Relaxed structures: HfSnS3Se

In HfSnS3Se, one Se atom in 4 was replaced by Cl or As. All runs used one cell of 24 atoms, in which the atoms and the lattice relaxed.

Cl substituting for Se in HfSnS3Se (P3m1), 1 in 4, relaxed in PBE+D3(BJ) (VASP):
{"group": "P3m1", "cell": {"a": 7.285, "c": 11.711}, "sites": [["Cl", "1a", 0, 0, 0.8786], ["Hf", "1c", "2/3", "1/3", 0.0081], ["Hf", "3d", 0.1707, 0.3414, 0.0102], ["S", "1a", 0, 0, 0.3693], ["S", "1b", "1/3", "2/3", 0.133], ["S", "1b", "1/3", "2/3", 0.6234], ["S", "3d", 0.3299, 0.1649, 0.1281], ["S", "3d", 0.3319, 0.1659, 0.6242], ["S", "3d", 0.5007, 0.0014, 0.3699], ["Se", "3d", 0.002, 0.501, 0.8679], ["Sn", "1c", "2/3", "1/3", 0.498], ["Sn", "3d", 0.1666, 0.3333, 0.4962]]}

As substituting for Se in HfSnS3Se (P3m1), 1 in 4, relaxed in PBE+D3(BJ) (VASP):
{"group": "P3m1", "cell": {"a": 7.28, "c": 11.742}, "sites": [["As", "1a", 0, 0, 0.8593], ["Hf", "1c", "2/3", "1/3", 0.0083], ["Hf", "3d", 0.1652, 0.3304, 0.0092], ["S", "1a", 0, 0, 0.3726], ["S", "1b", "1/3", "2/3", 0.1273], ["S", "1b", "1/3", "2/3", 0.6259], ["S", "3d", 0.0011, 0.5005, 0.3723], ["S", "3d", 0.3336, 0.1668, 0.6259], ["S", "3d", 0.3354, 0.1677, 0.129], ["Se", "3d", 0.5003, 0.0006, 0.867], ["Sn", "1c", "2/3", "1/3", 0.4984], ["Sn", "3d", 0.1667, 0.3333, 0.4993]]}
